Relaxed structures: Sc2SiO5

In Sc2SiO5, a fraction x of the Si atoms was replaced by Ge. Every composition used one cell of 16 atoms with 2 of these sites, and the atoms and the lattice relaxed.

Sc2SiO5 (I41/amd), relaxed in r2SCAN (VASP):
{"group": "I4_1/amd", "origin": 2, "cell": {"a": 5.598, "c": 12.741}, "sites": [["O", "4b", 0, 0.25, 0.375], ["O", "16h", 0, 0.0027, 0.8063], ["Sc", "8d", 0, 0, 0.5], ["Si", "4a", 0, 0.25, 0.875]]}

Sc2SiO5 (I41/amd), relaxed in PBEsol (Quantum ESPRESSO):
{"group": "I4_1/amd", "origin": 2, "cell": {"a": 5.581, "c": 12.682}, "sites": [["O", "4b", 0, 0.25, 0.375], ["O", "16h", 0, 0.001, 0.8058], ["Sc", "8d", 0, 0, 0.5], ["Si", "4a", 0, 0.25, 0.875]]}

Sc4SiGeO10 (I-4m2), relaxed in PBEsol (Quantum ESPRESSO):
{"group": "I-4m2", "cell": {"a": 5.651, "c": 12.744}, "sites": [["Ge", "2a", 0, 0, 0], ["O", "2b", 0, 0, 0.5], ["O", "2d", 0, 0.5, 0.75], ["O", "8i", 0, 0.2522, 0.3185], ["O", "8i", 0, 0.2614, 0.927], ["Sc", "8i", 0, 0.248, 0.6269], ["Si", "2c", 0, 0.5, 0.25]]}

Sc2GeO5 (I41/amd), relaxed in PBEsol (Quantum ESPRESSO):
{"group": "I4_1/amd", "origin": 2, "cell": {"a": 5.723, "c": 12.794}, "sites": [["Ge", "4a", 0, 0.25, 0.875], ["O", "4b", 0, 0.25, 0.375], ["O", "16h", 0, 0.0107, 0.197], ["Sc", "8d", 0, 0, 0.5]]}
